Relaxed structures: Mg2As2O7

A uniaxial stress strained Mg2As2O7 along [010]. Positive strain is tensile. Indices refer to the conventional cell of the ordered crystal (C2/m). The atoms and the rest of the lattice relaxed, so that the only stress is the imposed one.

Mg2As2O7 (C2/m), relaxed in r2SCAN+rVV10 (VASP):
{"group": "C2/m", "cell": {"a": 6.503, "b": 8.502, "c": 4.772, "beta": 103.01}, "sites": [["As", "4i", 0.2372, 0, 0.401], ["Mg", "4g", 0, 0.3104, 0], ["O", "2c", 0, 0, 0.5], ["O", "4i", 0.0945, 0.5, 0.2728], ["O", "8j", 0.2352, 0.1659, 0.209]]}

Mg2As2O7 (C2/m), -1% uniaxial strain along [010], relaxed in r2SCAN (VASP):
{"group": "C2/m", "cell": {"a": 6.546, "b": 8.452, "c": 4.801, "beta": 103.12}, "sites": [["As", "4i", 0.2362, 0, 0.4025], ["Mg", "4g", 0, 0.3105, 0], ["O", "2c", 0, 0, 0.5], ["O", "4i", 0.0956, 0.5, 0.2736], ["O", "8j", 0.235, 0.166, 0.2098]]}

Mg2As2O7 (C2/m), -1% uniaxial strain along [010], relaxed in PBEsol (VASP):
{"group": "C2/m", "cell": {"a": 6.496, "b": 8.527, "c": 4.816, "beta": 102.45}, "sites": [["As", "4i", 0.2406, 0, 0.4001], ["Mg", "4g", 0, 0.3094, 0], ["O", "2c", 0, 0, 0.5], ["O", "4i", 0.0914, 0.5, 0.2735], ["O", "8j", 0.2365, 0.1671, 0.2085]]}

Mg2As2O7 (C2/m), +1% uniaxial strain along [010], relaxed in r2SCAN (VASP):
{"group": "C2/m", "cell": {"a": 6.513, "b": 8.622, "c": 4.766, "beta": 103.24}, "sites": [["As", "4i", 0.2361, 0, 0.3987], ["Mg", "4g", 0, 0.3113, 0], ["O", "2c", 0, 0, 0.5], ["O", "4i", 0.0948, 0.5, 0.2739], ["O", "8j", 0.2337, 0.164, 0.2069]]}

Mg2As2O7 (C2/m), +1% uniaxial strain along [010], relaxed in PBEsol (VASP):
{"group": "C2/m", "cell": {"a": 6.45, "b": 8.7, "c": 4.786, "beta": 102.51}, "sites": [["As", "4i", 0.241, 0, 0.3959], ["Mg", "4g", 0, 0.31, 0], ["O", "2c", 0, 0, 0.5], ["O", "4i", 0.0901, 0.5, 0.2739], ["O", "8j", 0.2352, 0.1651, 0.2056]]}

Mg2As2O7 (C2/m), +2% uniaxial strain along [010], relaxed in r2SCAN (VASP):
{"group": "C2/m", "cell": {"a": 6.495, "b": 8.708, "c": 4.749, "beta": 103.27}, "sites": [["As", "4i", 0.2361, 0, 0.3968], ["Mg", "4g", 0, 0.3116, 0], ["O", "2c", 0, 0, 0.5], ["O", "4i", 0.0944, 0.5, 0.274], ["O", "8j", 0.2331, 0.163, 0.2054]]}

Mg2As2O7 (C2/m), +2% uniaxial strain along [010], relaxed in PBEsol (VASP):
{"group": "C2/m", "cell": {"a": 6.424, "b": 8.786, "c": 4.772, "beta": 102.51}, "sites": [["As", "4i", 0.2414, 0, 0.3938], ["Mg", "4g", 0, 0.3102, 0], ["O", "2c", 0, 0, 0.5], ["O", "4i", 0.0893, 0.5, 0.2741], ["O", "8j", 0.2345, 0.1642, 0.2042]]}

Mg2As2O7 (C2/m), +2% uniaxial strain along [010], relaxed in r2SCAN+rVV10 (VASP):
{"group": "C2/m", "cell": {"a": 6.469, "b": 8.671, "c": 4.738, "beta": 103.13}, "sites": [["As", "4i", 0.2372, 0, 0.397], ["Mg", "4g", 0, 0.3111, 0], ["O", "2c", 0, 0, 0.5], ["O", "4i", 0.0936, 0.5, 0.2731], ["O", "8j", 0.2338, 0.1639, 0.2061]]}

Mg2As2O7 (C2/m), +2% uniaxial strain along [010], other dimensions held, relaxed in r2SCAN (VASP):
{"group": "C2/m", "cell": {"a": 6.53, "b": 8.708, "c": 4.783, "beta": 103.19}, "sites": [["As", "4i", 0.2355, 0, 0.3978], ["Mg", "4g", 0, 0.3117, 0], ["O", "2c", 0, 0, 0.5], ["O", "4i", 0.0957, 0.5, 0.2752], ["O", "8j", 0.233, 0.1626, 0.206]]}

Mg2As2O7 (C2/m), +2% uniaxial strain along [010], other dimensions held, relaxed in PBEsol (VASP):
{"group": "C2/m", "cell": {"a": 6.474, "b": 8.786, "c": 4.801, "beta": 102.49}, "sites": [["As", "4i", 0.2403, 0, 0.3951], ["Mg", "4g", 0, 0.3104, 0], ["O", "2c", 0, 0, 0.5], ["O", "4i", 0.091, 0.5, 0.2752], ["O", "8j", 0.2345, 0.1636, 0.2044]]}
